Computed properties of ZrGe2SiTe8 (C2/m)

This crystal was derived from SnGe2SiO8 (C2/m; itself made from SnO2 by substitution) by replacing Sn by Zr, then replacing O by Te.

Method
We optimised the atoms and lattice with plane-wave LDA, keeping the symmetry. For comparison we relaxed it with the machine-learned potential SevenNet-0.

Computing times, on virtual CPUs of a shared Intel Xeon (Granite Rapids) server
Method | k-points | One run
LDA | 5×5×6 | 2.9 min on 2 CPUs
r2SCAN | 5×5×6 | 2.3 min on 2 CPUs
HSE06 | 3×3×3 | 7.8 min on 2 CPUs
SevenNet-0 | n/a | under 1 s on 1 CPU
One run is the wall time to compute the 12-atom cell from scratch, at fixed geometry with those k-points, plus any analysis of its bands, orbitals and charges, which differs between methods.

An atom moved by 1.0 Å as the cell relaxed, so its bonds may not be those that it was built with. The cell's proportions changed by 30% as it relaxed. The density of states is a broadened average over interpolated bands, and can be 20% or more from the value at the Fermi level itself.

Structure
The crystal is monoclinic, C2/m (No. 12), with a = 14.317 Å, b = 8.314 Å, c = 5.667 Å, β = 90.7°. Its sites are Te 4i (0.1776, 0, 0.697), 8j (0.0640, 0.256, 0.209), 4i (0.3217, 0, 0.320); Si 2d (0, 1/2, 1/2); Ge 4e (1/4, 1/4, 0); Zr 2c (0, 0, 1/2).

Stability
At 0 K, SevenNet-0 finds it unstable, with imaginary vibration at the zone centre (down to 44i cm⁻¹).

Properties
Property | LDA | SevenNet-0
Formation energy (eV/atom) | −0.100 | −0.199
Volume per atom (Å³) | 28.11 | 30.36
Bulk modulus (GPa) | n/a | 36
Density of states within 0.4 eV of E_F (states/eV per atom) | 0.56 | n/a

It has no band gap in LDA, and the states at the Fermi level are mainly Te p.